Relaxed structures: BaSb2O6

In BaSb2O6, one Ba atom in 6 was replaced by Ca, Sr or Y. All runs used one cell of 54 atoms, in which the atoms and the lattice relaxed.

Ca substituting for Ba in BaSb2O6 (P-31m), 1 in 6, relaxed in PBE:
{"group": "R-3m", "cell": {"a": 9.323, "c": 34.394}, "sites": [["Ba", "3b", 0, 0, 0.5], ["Ba", "6c", 0, 0, 0.1668], ["Ba", "6c", 0, 0, 0.3333], ["Ca", "3a", 0, 0, 0], ["O", "18h", 0.0755, 0.5377, 0.9512], ["O", "18h", 0.0759, 0.5379, 0.1149], ["O", "18h", 0.0765, 0.5383, 0.782], ["O", "18h", 0.0775, 0.5388, 0.4476], ["O", "18h", 0.0777, 0.5389, 0.2842], ["O", "18h", 0.0857, 0.5428, 0.6182], ["Sb", "36i", 0.0004, 0.3326, 0.0817]]}

Sr substituting for Ba in BaSb2O6 (P-31m), 1 in 6, relaxed in PBE:
{"group": "R-3m", "cell": {"a": 9.328, "c": 34.688}, "sites": [["Ba", "3b", 0, 0, 0.5], ["Ba", "6c", 0, 0, 0.1667], ["Ba", "6c", 0, 0, 0.3334], ["O", "18h", 0.0762, 0.5381, 0.9503], ["O", "18h", 0.0764, 0.5382, 0.1153], ["O", "18h", 0.0766, 0.5383, 0.7822], ["O", "18h", 0.0772, 0.5386, 0.2835], ["O", "18h", 0.0772, 0.5386, 0.4483], ["O", "18h", 0.0815, 0.5408, 0.6171], ["Sb", "36i", 0.0002, 0.3329, 0.0824], ["Sr", "3a", 0, 0, 0]]}

Y substituting for Ba in BaSb2O6 (P-31m), 1 in 6, relaxed in PBE:
{"group": "R-3m", "cell": {"a": 9.378, "c": 33.776}, "sites": [["Ba", "3b", 0, 0, 0.5], ["Ba", "6c", 0, 0, 0.1669], ["Ba", "6c", 0, 0, 0.3332], ["O", "18h", 0.0731, 0.5366, 0.953], ["O", "18h", 0.0755, 0.5377, 0.2861], ["O", "18h", 0.0759, 0.5379, 0.1144], ["O", "18h", 0.076, 0.538, 0.7817], ["O", "18h", 0.0769, 0.5385, 0.446], ["O", "18h", 0.0962, 0.5481, 0.6206], ["Sb", "36i", 0.0001, 0.3352, 0.7472], ["Y", "3a", 0, 0, 0]]}
